Computed properties of Mg6PdSb (Amm2)

This crystal was derived from Mg6CuSb (Amm2) by replacing Cu by Pd.

Our DFT code relaxed the cell in r2SCAN, with our DFT code's soft PAW datasets, plane waves to 500 eV, Gaussian smearing of 0.1 eV. A copy was also relaxed with the machine-learned potential PET-OMat-S.

Computing times, on virtual CPUs of a shared Intel Xeon (Granite Rapids) server
Method | k-points | One run
r2SCAN (our DFT code) | 8×7×7 | 4.1 min on 2 CPUs
r2SCAN (VASP) | 8×7×7 | not given
PET-OMat-S | n/a | under 1 s on 1 CPU
One run is the wall time to compute the 8-atom cell from scratch, at fixed geometry with those k-points, plus any analysis of its bands, orbitals and charges, which differs between methods.

The density of states is a broadened average over interpolated bands, and can be 20% or more from the value at the Fermi level itself.

Property | r2SCAN | PET-OMat-S
Formation energy (eV/atom) | −0.201 | −0.208
Volume per atom (Å³) | 21.05 | 21.32
Density of states at E_F (states/eV per atom) | 0.41 | n/a

It has no band gap in r2SCAN.

At 0 K, PET-OMat-S finds almost no stiffness against one strain.

The crystal is orthorhombic (Amm2). Its primitive cell in POSCAR format:
Mg6PdSb
1.0
4.8703 0 0
0 -3.0851 -5.6044
0 3.0851 -5.6044
Mg Pd Sb
6 1 1
Direct
0 0.6791 0.1672
0 0.1672 0.6791
0 0.6693 0.6693
0.5 0.8593 0.3324
0.5 0.3324 0.8593
0.5 0.8334 0.8334
0 0.1205 0.1205
0.5 0.3388 0.3388